Relaxed structures: Ge3Si

One point defect at a time was put into Ge3Si: Si-on-Ge antisite (next to 4 Ge); Cu interstitial. The perfect cell has 32 atoms. Its lattice was held, and the atoms relaxed.

Ge3Si (Cmcm), relaxed in r2SCAN:
{"group": "Cmcm", "cell": {"a": 7.938, "b": 11.211, "c": 3.967}, "sites": [["Ge", "4c", 0, 0.4373, 0.75], ["Ge", "8g", 0.2471, 0.1861, 0.25], ["Si", "4c", 0, 0.0599, 0.25]]}

Ge3Si (Cmcm), relaxed in PBEsol:
{"group": "Cmcm", "cell": {"a": 7.935, "b": 11.2, "c": 3.965}, "sites": [["Ge", "4c", 0, 0.4373, 0.75], ["Ge", "8g", 0.2469, 0.186, 0.25], ["Si", "4c", 0, 0.0598, 0.25]]}

A neutral Si-on-Ge antisite (next to 4 Ge) in Ge3Si (Cmcm), 32-atom cell, relaxed in r2SCAN:
{"group": "Imm2", "cell": {"a": 7.938, "b": 15.869, "c": 11.211}, "sites": [["Ge", "2a", 0, 0, 0.5625], ["Ge", "4c", 0.247, 0.5, 0.1862], ["Ge", "4c", 0.2495, 0.5, 0.684], ["Ge", "4d", 0, 0.1249, 0.4363], ["Ge", "4d", 0, 0.2499, 0.5627], ["Ge", "4d", 0, 0.3768, 0.4398], ["Ge", "8e", 0.2464, 0.3752, 0.8131], ["Ge", "8e", 0.2468, 0.2504, 0.1864], ["Ge", "8e", 0.2478, 0.1247, 0.8147], ["Si", "2a", 0, 0, 0.0598], ["Si", "2b", 0, 0.5, 0.0599], ["Si", "2b", 0, 0.5, 0.5628], ["Si", "4d", 0, 0.125, 0.9401], ["Si", "4d", 0, 0.25, 0.0599], ["Si", "4d", 0, 0.375, 0.94]]}

A neutral Si-on-Ge antisite (next to 4 Ge) in Ge3Si (Cmcm), 32-atom cell, relaxed in PBEsol:
{"group": "Imm2", "cell": {"a": 7.935, "b": 15.861, "c": 11.2}, "sites": [["Ge", "2a", 0, 0, 0.5626], ["Ge", "4c", 0.2468, 0.5, 0.1861], ["Ge", "4c", 0.2496, 0.5, 0.6838], ["Ge", "4d", 0, 0.1248, 0.4362], ["Ge", "4d", 0, 0.2498, 0.5627], ["Ge", "4d", 0, 0.3769, 0.44], ["Ge", "8e", 0.2462, 0.3753, 0.8131], ["Ge", "8e", 0.2467, 0.2504, 0.1864], ["Ge", "8e", 0.2477, 0.1247, 0.8148], ["Si", "2a", 0, 0, 0.0597], ["Si", "2b", 0, 0.5, 0.0597], ["Si", "2b", 0, 0.5, 0.5629], ["Si", "4d", 0, 0.125, 0.9403], ["Si", "4d", 0, 0.25, 0.0598], ["Si", "4d", 0, 0.375, 0.9401]]}

A neutral Cu interstitial in Ge3Si (Cmcm), 32-atom cell, relaxed in r2SCAN:
{"group": "Imm2", "cell": {"a": 7.938, "b": 15.869, "c": 11.211}, "sites": [["Cu", "2b", 0, 0.5, 0.8288], ["Ge", "2a", 0, 0, 0.5626], ["Ge", "2b", 0, 0.5, 0.56], ["Ge", "4c", 0.2454, 0, 0.1838], ["Ge", "4c", 0.2475, 0.5, 0.1856], ["Ge", "4d", 0, 0.1246, 0.4377], ["Ge", "4d", 0, 0.2501, 0.5616], ["Ge", "4d", 0, 0.3744, 0.4357], ["Ge", "8e", 0.2467, 0.1251, 0.8128], ["Ge", "8e", 0.2477, 0.3739, 0.8142], ["Ge", "8e", 0.2479, 0.2501, 0.1852], ["Si", "2a", 0, 0, 0.0564], ["Si", "2b", 0, 0.5, 0.0602], ["Si", "4d", 0, 0.1248, 0.9384], ["Si", "4d", 0, 0.2469, 0.0616], ["Si", "4d", 0, 0.372, 0.9431]]}

A neutral Cu interstitial in Ge3Si (Cmcm), 32-atom cell, relaxed in PBEsol:
{"group": "Imm2", "cell": {"a": 7.935, "b": 15.861, "c": 11.2}, "sites": [["Cu", "2b", 0, 0.5, 0.8276], ["Ge", "2a", 0, 0, 0.5628], ["Ge", "2b", 0, 0.5, 0.5605], ["Ge", "4c", 0.2451, 0, 0.1837], ["Ge", "4c", 0.2472, 0.5, 0.1854], ["Ge", "4d", 0, 0.1244, 0.4375], ["Ge", "4d", 0, 0.25, 0.5615], ["Ge", "4d", 0, 0.3745, 0.4358], ["Ge", "8e", 0.2468, 0.125, 0.8129], ["Ge", "8e", 0.2471, 0.374, 0.8143], ["Ge", "8e", 0.2481, 0.2501, 0.1852], ["Si", "2a", 0, 0, 0.0561], ["Si", "2b", 0, 0.5, 0.0596], ["Si", "4d", 0, 0.1248, 0.9383], ["Si", "4d", 0, 0.2466, 0.0618], ["Si", "4d", 0, 0.3718, 0.9436]]}
